Relaxed structures: Pb2CdSn3S6

In Pb2CdSn3S6, every Cd atom was replaced by Mg, Zn or Hg. Each began in the structure of Pb2CdSn3S6, and the atoms and the lattice relaxed within its symmetry.

Pb2CdSn3S6 (C2/m), relaxed in WC (SIESTA):
{"group": "C2/m", "cell": {"a": 17.815, "b": 4.108, "c": 8.2, "beta": 103.46}, "sites": [["Cd", "2c", 0, 0, 0.5], ["Pb", "4i", 0.1645, 0.5, 0.8306], ["S", "4i", 0.005, 0.5, 0.2621], ["S", "4i", 0.1527, 0, 0.5722], ["S", "4i", 0.1642, 0, 0.0891], ["Sn", "2a", 0, 0, 0], ["Sn", "4i", 0.1635, 0.5, 0.3363]]}

Pb2HgSn3S6 (C2/m), relaxed in r2SCAN (VASP):
{"group": "C2/m", "cell": {"a": 18.057, "b": 4.178, "c": 8.627, "beta": 107.73}, "sites": [["Hg", "2c", 0, 0, 0.5], ["Pb", "4i", 0.16, 0.5, 0.8274], ["S", "4i", 0.0109, 0.5, 0.2351], ["S", "4i", 0.141, 0, 0.5943], ["S", "4i", 0.1684, 0, 0.1166], ["Sn", "2a", 0, 0, 0], ["Sn", "4i", 0.1609, 0.5, 0.328]]}

Pb2HgSn3S6 (C2/m), relaxed in WC (SIESTA):
{"group": "C2/m", "cell": {"a": 17.787, "b": 4.126, "c": 8.236, "beta": 104.19}, "sites": [["Hg", "2c", 0, 0, 0.5], ["Pb", "4i", 0.1635, 0.5, 0.8309], ["S", "4i", 0.0064, 0.5, 0.2536], ["S", "4i", 0.1517, 0, 0.5721], ["S", "4i", 0.1655, 0, 0.09], ["Sn", "2a", 0, 0, 0], ["Sn", "4i", 0.1641, 0.5, 0.3349]]}

Pb2ZnSn3S6 (C2/m), held on the lattice of Pb2CdSn3S6, relaxed in PBEsol (VASP):
{"group": "C2/m", "cell": {"a": 17.726, "b": 4.087, "c": 8.168, "beta": 103.63}, "sites": [["Pb", "4i", 0.163, 0.5, 0.8346], ["S", "4i", 0.0063, 0.5, 0.2589], ["S", "4i", 0.133, 0, 0.5673], ["S", "4i", 0.1639, 0, 0.0924], ["Sn", "2a", 0, 0, 0], ["Sn", "4i", 0.1576, 0.5, 0.3435], ["Zn", "2c", 0, 0, 0.5]]}
